Computed properties of CuScGaO4 (R3m)

CuScGaO4 was built from MgScGaO4 (R3m; itself made from InGaZnO4 by substitution) by replacing Mg by Cu.

The geometry is from PBEsol (VASP, 520 eV cutoff) under symmetry constraints. Values from the machine-learned potential SevenNet-l3i5 follow a separate relaxation.

Computing times, on virtual CPUs of a shared server
Method | k-points | One run
PBEsol (VASP) | 13×13×13 | 3.3 min on 6 CPUs
SevenNet-l3i5 | n/a | under 1 s on 1 CPU
One run is the wall time to compute the 7-atom cell from scratch, at fixed geometry with those k-points, plus any analysis of its bands, orbitals and charges, which differs between methods.

The density of states is a broadened average over interpolated bands, and can be 20% or more from the value at the Fermi level itself. PBEsol often misses the gap of magnetic compounds like this one. The spins were started parallel, and another order may lie lower.

data_CuScGaO4
_symmetry_space_group_name_H-M 'R3m'
_symmetry_Int_Tables_number 160
_cell_length_a 3.303
_cell_length_b 3.303
_cell_length_c 24.735
_cell_angle_alpha 90
_cell_angle_beta 90
_cell_angle_gamma 120
loop_
_atom_site_label
_atom_site_fract_x
_atom_site_fract_y
_atom_site_fract_z
O1 0 0 0.2966
O2 0 0 0.7093
O3 0 0 0.1239
O4 0 0 0.867
Cu1 0 0 0.2166
Sc1 0 0 0.0001
Ga1 0 0 0.7864

At 0 K, SevenNet-l3i5 finds no imaginary vibration in a supercell of 28 atoms.

Formation energy (eV/atom): PBEsol gives −2.096, SevenNet-l3i5 gives −2.007
Spin moment per atom (μB): PBEsol gives 0.12
Volume per atom (Å³): PBEsol gives 11.13, SevenNet-l3i5 gives 11.61
Bulk modulus (GPa): SevenNet-l3i5 gives 165
Density of states at E_F (states/eV per atom): PBEsol gives 0.45

It has no band gap in PBEsol, and the states at the Fermi level are mainly Cu d and O p.